Relaxed structures: CoGaSn

In CoGaSn, one Ga atom in 8 was replaced by Al, Zn or Pb. All runs used one cell of 24 atoms, in which the atoms and the lattice relaxed.

CoGaSn (F-43m), relaxed in PBEsol:
{"group": "F-43m", "cell": {"a": 5.855}, "sites": [["Co", "4a", 0, 0, 0], ["Ga", "4d", 0.25, 0.25, 0.75], ["Sn", "4c", 0.25, 0.25, 0.25]]}

CoGaSn (F-43m), relaxed in HSE06:
{"group": "F-43m", "cell": {"a": 5.86}, "sites": [["Co", "4a", 0, 0, 0], ["Ga", "4d", 0.25, 0.25, 0.75], ["Sn", "4c", 0.25, 0.25, 0.25]]}

Al substituting for Ga in CoGaSn (F-43m), 1 in 8, relaxed in r2SCAN:
{"group": "F-43m", "cell": {"a": 11.753}, "sites": [["Al", "4d", 0.25, 0.25, 0.75], ["Co", "16e", 0.1248, 0.1248, 0.6248], ["Co", "16e", 0.1252, 0.1252, 0.1252], ["Ga", "4c", 0.25, 0.25, 0.25], ["Ga", "24f", 0, 0, 0.2498], ["Sn", "4a", 0, 0, 0], ["Sn", "4b", 0, 0, 0.5], ["Sn", "24g", 0.001, 0.25, 0.75]]}

Al substituting for Ga in CoGaSn (F-43m), 1 in 8, relaxed in PBEsol:
{"group": "F-43m", "cell": {"a": 11.709}, "sites": [["Al", "4d", 0.25, 0.25, 0.75], ["Co", "16e", 0.1247, 0.1247, 0.6247], ["Co", "16e", 0.1252, 0.1252, 0.1252], ["Ga", "4c", 0.25, 0.25, 0.25], ["Ga", "24f", 0, 0, 0.2498], ["Sn", "4a", 0, 0, 0], ["Sn", "4b", 0, 0, 0.5], ["Sn", "24g", 0.0009, 0.25, 0.75]]}

Al substituting for Ga in CoGaSn (F-43m), 1 in 8, relaxed in HSE06:
{"group": "F-43m", "cell": {"a": 11.718}, "sites": [["Al", "4d", 0.25, 0.25, 0.75], ["Co", "16e", 0.1249, 0.1249, 0.6249], ["Co", "16e", 0.1252, 0.1252, 0.1252], ["Ga", "4c", 0.25, 0.25, 0.25], ["Ga", "24f", 0, 0, 0.2497], ["Sn", "4a", 0, 0, 0], ["Sn", "4b", 0, 0, 0.5], ["Sn", "24g", 0.0009, 0.25, 0.75]]}

Zn substituting for Ga in CoGaSn (F-43m), 1 in 8, relaxed in r2SCAN:
{"group": "F-43m", "cell": {"a": 11.752}, "sites": [["Co", "16e", 0.1233, 0.1233, 0.6233], ["Co", "16e", 0.1252, 0.1252, 0.1252], ["Ga", "4c", 0.25, 0.25, 0.25], ["Ga", "24f", 0, 0, 0.2493], ["Sn", "4a", 0, 0, 0], ["Sn", "4b", 0, 0, 0.5], ["Sn", "24g", 0.0018, 0.25, 0.75], ["Zn", "4d", 0.25, 0.25, 0.75]]}

Zn substituting for Ga in CoGaSn (F-43m), 1 in 8, relaxed in PBEsol:
{"group": "F-43m", "cell": {"a": 11.706}, "sites": [["Co", "16e", 0.1233, 0.1233, 0.6233], ["Co", "16e", 0.1253, 0.1253, 0.1253], ["Ga", "4c", 0.25, 0.25, 0.25], ["Ga", "24f", 0, 0, 0.2494], ["Sn", "4a", 0, 0, 0], ["Sn", "4b", 0, 0, 0.5], ["Sn", "24g", 0.002, 0.25, 0.75], ["Zn", "4d", 0.25, 0.25, 0.75]]}

Zn substituting for Ga in CoGaSn (F-43m), 1 in 8, relaxed in HSE06:
{"group": "F-43m", "cell": {"a": 11.723}, "sites": [["Co", "16e", 0.123, 0.123, 0.623], ["Co", "16e", 0.1252, 0.1252, 0.1252], ["Ga", "4c", 0.25, 0.25, 0.25], ["Ga", "24f", 0, 0, 0.2492], ["Sn", "4a", 0, 0, 0], ["Sn", "4b", 0, 0, 0.5], ["Sn", "24g", 0.0016, 0.25, 0.75], ["Zn", "4d", 0.25, 0.25, 0.75]]}

Pb substituting for Ga in CoGaSn (F-43m), 1 in 8, relaxed in r2SCAN:
{"group": "F-43m", "cell": {"a": 11.862}, "sites": [["Co", "16e", 0.1222, 0.1222, 0.6222], ["Co", "16e", 0.124, 0.124, 0.124], ["Ga", "4c", 0.25, 0.25, 0.25], ["Ga", "24f", 0, 0, 0.2502], ["Pb", "4d", 0.25, 0.25, 0.75], ["Sn", "4a", 0, 0, 0], ["Sn", "4b", 0, 0, 0.5], ["Sn", "24g", 0.0067, 0.25, 0.25]]}

Pb substituting for Ga in CoGaSn (F-43m), 1 in 8, relaxed in PBEsol:
{"group": "F-43m", "cell": {"a": 11.816}, "sites": [["Co", "16e", 0.1222, 0.1222, 0.6222], ["Co", "16e", 0.1241, 0.1241, 0.1241], ["Ga", "4c", 0.25, 0.25, 0.25], ["Ga", "24f", 0, 0, 0.2501], ["Pb", "4d", 0.25, 0.25, 0.75], ["Sn", "4a", 0, 0, 0], ["Sn", "4b", 0, 0, 0.5], ["Sn", "24g", 0.0064, 0.25, 0.25]]}

Pb substituting for Ga in CoGaSn (F-43m), 1 in 8, relaxed in HSE06:
{"group": "F-43m", "cell": {"a": 11.821}, "sites": [["Co", "16e", 0.1226, 0.1226, 0.6226], ["Co", "16e", 0.1241, 0.1241, 0.1241], ["Ga", "4c", 0.25, 0.25, 0.25], ["Ga", "24f", 0, 0, 0.2504], ["Pb", "4d", 0.25, 0.25, 0.75], ["Sn", "4a", 0, 0, 0], ["Sn", "4b", 0, 0, 0.5], ["Sn", "24g", 0.0066, 0.25, 0.25]]}
